Relaxed structures: Ca2AuGa

Films of Ca2AuGa were cut with (010) or (110) faces. Each has the bulk's composition, and bare surfaces. Indices refer to the conventional cell of the ordered crystal (Amm2). The in-plane lattice was held at the bulk's, and all atoms relaxed.

Ca2AuGa (Amm2), relaxed in PBEsol:
{"group": "Amm2", "cell": {"a": 4.47, "b": 4.096, "c": 10.931}, "sites": [["Au", "2a", 0, 0, 0.7106], ["Ca", "2a", 0, 0, 0.0002], ["Ca", "2b", 0.5, 0, 0.291], ["Ga", "2b", 0.5, 0, 0.5806]]}

The (010) surface of Ca2AuGa (Amm2), 8.2 Å film, relaxed in r2SCAN:
16
Lattice="10.9534 0 0 0 4.5137 0 0 0 19.1518" pbc="T T F"
Ga 1.126 2.257 6.427
Ca 5.166 0 6.485
Ca 8.865 2.257 6.531
Au 2.203 0 6.672
Au 7.822 0 8.239
Ga 6.281 2.257 8.255
Ca 0.08 0 8.677
Ca 3.125 2.257 8.766
Ca 8.602 2.257 10.386
Ca 5.557 0 10.475
Au 2.345 0 10.913
Ga 0.804 2.257 10.897
Au 7.679 0 12.48
Ca 3.388 2.257 12.621
Ca 10.643 0 12.667
Ga 6.603 2.257 12.725

The (010) surface of Ca2AuGa (Amm2), 8.2 Å film, relaxed in PBEsol:
16
Lattice="10.9294 0 0 0 4.4707 0 0 0 19.1518" pbc="T T F"
Ca 5.192 0 6.529
Ga 1.076 2.235 6.496
Ca 8.817 2.235 6.556
Au 2.241 0 6.731
Au 7.789 0 8.277
Ga 6.278 2.235 8.326
Ca 0.057 0 8.659
Ca 3.142 2.235 8.757
Ca 8.606 2.235 10.395
Ca 5.522 0 10.493
Ga 0.813 2.235 10.826
Au 2.324 0 10.875
Au 7.706 0 12.421
Ca 10.657 0 12.623
Ca 3.353 2.235 12.596
Ga 6.541 2.235 12.656

The (110) surface of Ca2AuGa (Amm2), 9.1 Å film, relaxed in r2SCAN:
24
Lattice="6.1453 0 0 0 10.9534 0 0 0 20.5433" pbc="T T F"
Ca 4.435 3.182 6.523
Ca 1.465 5.566 6.457
Au 1.373 2.518 6.74
Ga 4.586 6.288 6.66
Ga 5.862 0.854 7.947
Ca 2.766 10.94 7.899
Au 2.87 7.739 7.995
Ca 5.883 8.689 7.96
Au 4.249 2.243 9.501
Ga 1.061 6.356 9.468
Ca 1.15 3.167 9.593
Ca 4.156 5.412 9.586
Au 5.618 7.72 11.042
Ca 2.572 8.644 10.95
Ca 5.71 10.889 10.957
Ga 2.66 0.88 11.075
Au 0.851 2.262 12.548
Ca 3.984 3.212 12.584
Ca 0.955 5.464 12.644
Ga 4.004 6.33 12.597
Au 2.349 7.994 13.803
Ga 5.281 0.811 13.883
Ca 5.432 8.659 14.02
Ca 2.257 0.089 14.086

The (110) surface of Ca2AuGa (Amm2), 9.1 Å film, relaxed in PBEsol:
24
Lattice="6.0632 0 0 0 10.9294 0 0 0 20.5433" pbc="T T F"
Ca 1.772 5.549 6.456
Ca 4.546 3.159 6.673
Au 1.506 2.556 6.844
Ga 4.9 6.156 7.053
Ca 5.949 8.782 7.752
Ga 5.896 0.866 7.959
Au 2.992 7.749 8.038
Ca 2.862 0.061 8.051
Ga 0.85 6.328 9.201
Au 4.252 2.246 9.64
Ca 1.158 3.113 9.664
Ca 3.927 5.322 9.734
Ca 5.808 10.787 10.809
Au 5.483 7.711 10.903
Ca 2.513 8.578 10.879
Ga 2.822 0.863 11.342
Au 0.679 2.285 12.505
Ca 0.81 5.525 12.492
Ga 3.839 6.331 12.585
Ca 3.785 3.318 12.791
Ga 4.835 0.692 13.491
Au 2.166 8.02 13.699
Ca 5.189 8.624 13.871
Ca 1.899 0.084 14.087
